BaO6BrCl (Cc)

The starting structure is that of BaO6Br2 (C2/c), with half of the Br replaced by Cl in one ordered arrangement.

VASP relaxed the cell in PBEsol, with PBE PAW potentials (O, Cl, Br, Ba_sv), a 520 eV cutoff, Gaussian smearing of 0.02 eV. That geometry also served for the hybrid HSE06@PBE (GPAW). A copy was also relaxed with the machine-learned potential MACE-MPA-0+D3(BJ).

Computing times, on virtual CPUs of a shared server
Method | k-points | One run
PBEsol (VASP) | 4×4×3 | not given
HSE06@PBE (GPAW) | 2×2×2 | 3.1 min on 6 CPUs
MACE-MPA-0+D3(BJ) | n/a | under 1 s on 1 CPU
One run is the wall time to compute the 18-atom cell from scratch, at fixed geometry with those k-points, plus any analysis of its bands, orbitals and charges, which differs between methods.

The formation energy's elemental references include the Br2 molecule.

Method | Band gap (eV) | Formation energy (eV/atom) | Volume per atom (Å³) | Bulk modulus (GPa)
PBEsol | 4.15 | −0.884 | 17.65 | n/a
HSE06@PBE | 5.75 | n/a | n/a | n/a
MACE-MPA-0+D3(BJ) | n/a | −1.049 | 17.88 | 18

In PBEsol the gap is nearly direct; the valence edge is mainly O p; the conduction edge is mainly O p and Br p.

At 0 K, MACE-MPA-0+D3(BJ) finds no imaginary vibration at the zone centre.

data_BaO6BrCl
_symmetry_space_group_name_H-M 'Cc'
_symmetry_Int_Tables_number 9
_cell_length_a 12.099
_cell_length_b 8.07
_cell_length_c 8.403
_cell_angle_alpha 90
_cell_angle_beta 129.26
_cell_angle_gamma 90
loop_
_atom_site_label
_atom_site_fract_x
_atom_site_fract_y
_atom_site_fract_z
O1 0.3491 0.4431 0.3355
O2 0.1374 0.0386 0.6412
O3 0.1916 0.5875 0.0189
O4 0.3971 0.1671 0.9147
O5 0.3112 0.0979 0.4986
O6 0.1044 0.3538 0.0901
Cl1 0.197 0.5043 0.1841
Br1 0.3115 0.0116 0.3151
Ba1 0.0007 0.1536 0.2518

Br has 3 O at 1.66 to 1.69 Å; Cl has 3 O at 1.49 to 1.51 Å.